Relaxed structures: Nb2O5

Biaxial strain was applied to Nb2O5 in the (010) plane. Positive strain is tensile. The atoms and the rest of the lattice relaxed, so that the only stress is the imposed one.

Nb2O5 (Pbam), -0.75% biaxial strain in the (010) plane, relaxed in PBE (VASP):
{"group": "Pbam", "cell": {"a": 5.683, "b": 12.126, "c": 3.558}, "sites": [["Nb", "4h", 0.1585, 0.8599, 0.5], ["O", "2b", 0, 0, 0.5], ["O", "4g", 0.2227, 0.386, 0], ["O", "4h", 0.0904, 0.232, 0.5]]}

Nb2O5 (Pbam), +0.75% biaxial strain in the (010) plane, relaxed in PBE (VASP):
{"group": "Pbam", "cell": {"a": 5.769, "b": 12.053, "c": 3.611}, "sites": [["Nb", "4h", 0.1541, 0.8587, 0.5], ["O", "2b", 0, 0, 0.5], ["O", "4g", 0.2368, 0.3835, 0], ["O", "4h", 0.0899, 0.2343, 0.5]]}

Nb2O5 (Pbam), +1.5% biaxial strain in the (010) plane, relaxed in PBE (VASP):
{"group": "Pbam", "cell": {"a": 5.811, "b": 12.018, "c": 3.638}, "sites": [["Nb", "4h", 0.1513, 0.8579, 0.5], ["O", "2b", 0, 0, 0.5], ["O", "4g", 0.2446, 0.382, 0], ["O", "4h", 0.0903, 0.2357, 0.5]]}

Nb2O5 (Pbam), +1.5% biaxial strain in the (010) plane, other dimensions held, relaxed in PBE (VASP):
{"group": "Pbam", "cell": {"a": 5.811, "b": 12.115, "c": 3.638}, "sites": [["Nb", "4h", 0.1425, 0.8569, 0.5], ["O", "2b", 0, 0, 0.5], ["O", "4g", 0.2477, 0.8794, 0], ["O", "4h", 0.1041, 0.233, 0.5]]}
